Relaxed structures: TaRhCu4

In TaRhCu4, every Rh atom was replaced by Co, Ru, Ag or Ir. Each began in the structure of TaRhCu4, and the atoms and the lattice relaxed within its symmetry.

TaRhCu4 (F-43m), relaxed in PBEsol (our DFT code):
{"group": "F-43m", "cell": {"a": 6.681}, "sites": [["Cu", "16e", 0.1247, 0.1247, 0.6247], ["Rh", "4c", 0.25, 0.25, 0.25], ["Ta", "4a", 0, 0, 0]]}

TaRhCu4 (F-43m), relaxed in optB86b-vdW (VASP):
{"group": "F-43m", "cell": {"a": 6.73}, "sites": [["Cu", "16e", 0.1247, 0.1247, 0.6247], ["Rh", "4c", 0.25, 0.25, 0.25], ["Ta", "4a", 0, 0, 0]]}

TaRhCu4 (F-43m), relaxed in SCAN+rVV10 (VASP):
{"group": "F-43m", "cell": {"a": 6.654}, "sites": [["Cu", "16e", 0.1247, 0.1247, 0.6247], ["Rh", "4c", 0.25, 0.25, 0.25], ["Ta", "4a", 0, 0, 0]]}

TaRhCu4 (F-43m), relaxed in HSE06 (our DFT code):
{"group": "F-43m", "cell": {"a": 6.732}, "sites": [["Cu", "16e", 0.1245, 0.1245, 0.6245], ["Rh", "4c", 0.25, 0.25, 0.25], ["Ta", "4a", 0, 0, 0]]}

TaRhCu4 (F-43m), relaxed in optB88-vdW (SIESTA):
{"group": "F-43m", "cell": {"a": 6.76}, "sites": [["Cu", "16e", 0.1247, 0.1247, 0.6247], ["Rh", "4c", 0.25, 0.25, 0.25], ["Ta", "4a", 0, 0, 0]]}

TaCoCu4 (F-43m), relaxed in r2SCAN (our DFT code):
{"group": "F-43m", "cell": {"a": 6.635}, "sites": [["Co", "4c", 0.25, 0.25, 0.25], ["Cu", "16e", 0.1244, 0.1244, 0.6244], ["Ta", "4a", 0, 0, 0]]}

TaCoCu4 (F-43m), relaxed in optB86b-vdW (VASP):
{"group": "F-43m", "cell": {"a": 6.663}, "sites": [["Co", "4c", 0.25, 0.25, 0.25], ["Cu", "16e", 0.1245, 0.1245, 0.6245], ["Ta", "4a", 0, 0, 0]]}

TaCoCu4 (F-43m), relaxed in SCAN+rVV10 (VASP):
{"group": "F-43m", "cell": {"a": 6.585}, "sites": [["Co", "4c", 0.25, 0.25, 0.25], ["Cu", "16e", 0.1246, 0.1246, 0.6246], ["Ta", "4a", 0, 0, 0]]}

TaRuCu4 (F-43m), relaxed in optB86b-vdW (VASP):
{"group": "F-43m", "cell": {"a": 6.724}, "sites": [["Cu", "16e", 0.1247, 0.1247, 0.6247], ["Ru", "4c", 0.25, 0.25, 0.25], ["Ta", "4a", 0, 0, 0]]}

TaRuCu4 (F-43m), relaxed in SCAN+rVV10 (VASP):
{"group": "F-43m", "cell": {"a": 6.649}, "sites": [["Cu", "16e", 0.1248, 0.1248, 0.6248], ["Ru", "4c", 0.25, 0.25, 0.25], ["Ta", "4a", 0, 0, 0]]}

TaRuCu4 (F-43m), relaxed in HSE06 (our DFT code):
{"group": "F-43m", "cell": {"a": 6.726}, "sites": [["Cu", "16e", 0.1248, 0.1248, 0.6248], ["Ru", "4c", 0.25, 0.25, 0.25], ["Ta", "4a", 0, 0, 0]]}

TaAgCu4 (F-43m), relaxed in PBEsol (our DFT code):
{"group": "F-43m", "cell": {"a": 6.78}, "sites": [["Ag", "4c", 0.25, 0.25, 0.25], ["Cu", "16e", 0.125, 0.125, 0.625], ["Ta", "4a", 0, 0, 0]]}

TaAgCu4 (F-43m), relaxed in optB86b-vdW (VASP):
{"group": "F-43m", "cell": {"a": 6.835}, "sites": [["Ag", "4c", 0.25, 0.25, 0.25], ["Cu", "16e", 0.1251, 0.1251, 0.6251], ["Ta", "4a", 0, 0, 0]]}

TaAgCu4 (F-43m), relaxed in SCAN+rVV10 (VASP):
{"group": "F-43m", "cell": {"a": 6.755}, "sites": [["Ag", "4c", 0.25, 0.25, 0.25], ["Cu", "16e", 0.125, 0.125, 0.625], ["Ta", "4a", 0, 0, 0]]}

TaAgCu4 (F-43m), relaxed in HSE06 (our DFT code):
{"group": "F-43m", "cell": {"a": 6.858}, "sites": [["Ag", "4c", 0.25, 0.25, 0.25], ["Cu", "16e", 0.1251, 0.1251, 0.6251], ["Ta", "4a", 0, 0, 0]]}

TaIrCu4 (F-43m), relaxed in optB86b-vdW (VASP):
{"group": "F-43m", "cell": {"a": 6.729}, "sites": [["Cu", "16e", 0.1247, 0.1247, 0.6247], ["Ir", "4c", 0.25, 0.25, 0.25], ["Ta", "4a", 0, 0, 0]]}

TaIrCu4 (F-43m), relaxed in SCAN+rVV10 (VASP):
{"group": "F-43m", "cell": {"a": 6.64}, "sites": [["Cu", "16e", 0.1247, 0.1247, 0.6247], ["Ir", "4c", 0.25, 0.25, 0.25], ["Ta", "4a", 0, 0, 0]]}

TaIrCu4 (F-43m), relaxed in optB88-vdW (SIESTA):
{"group": "F-43m", "cell": {"a": 6.755}, "sites": [["Cu", "16e", 0.1247, 0.1247, 0.6247], ["Ir", "4c", 0.25, 0.25, 0.25], ["Ta", "4a", 0, 0, 0]]}

TaAgCu4 (F-43m), held on the lattice of TaRhCu4, relaxed in r2SCAN (our DFT code):
{"group": "F-43m", "cell": {"a": 6.707}, "sites": [["Ag", "4c", 0.25, 0.25, 0.25], ["Cu", "16e", 0.125, 0.125, 0.625], ["Ta", "4a", 0, 0, 0]]}

TaAgCu4 (F-43m), held on the lattice of TaRhCu4, relaxed in PBEsol (our DFT code):
{"group": "F-43m", "cell": {"a": 6.681}, "sites": [["Ag", "4c", 0.25, 0.25, 0.25], ["Cu", "16e", 0.125, 0.125, 0.625], ["Ta", "4a", 0, 0, 0]]}

TaAgCu4 (F-43m), held on the lattice of TaRhCu4, relaxed in optB86b-vdW (VASP):
{"group": "F-43m", "cell": {"a": 6.73}, "sites": [["Ag", "4c", 0.25, 0.25, 0.25], ["Cu", "16e", 0.125, 0.125, 0.625], ["Ta", "4a", 0, 0, 0]]}

TaAgCu4 (F-43m), held on the lattice of TaRhCu4, relaxed in SCAN+rVV10 (VASP):
{"group": "F-43m", "cell": {"a": 6.654}, "sites": [["Ag", "4c", 0.25, 0.25, 0.25], ["Cu", "16e", 0.125, 0.125, 0.625], ["Ta", "4a", 0, 0, 0]]}

TaAgCu4 (F-43m), held on the lattice of TaRhCu4, relaxed in HSE06 (our DFT code):
{"group": "F-43m", "cell": {"a": 6.732}, "sites": [["Ag", "4c", 0.25, 0.25, 0.25], ["Cu", "16e", 0.125, 0.125, 0.625], ["Ta", "4a", 0, 0, 0]]}
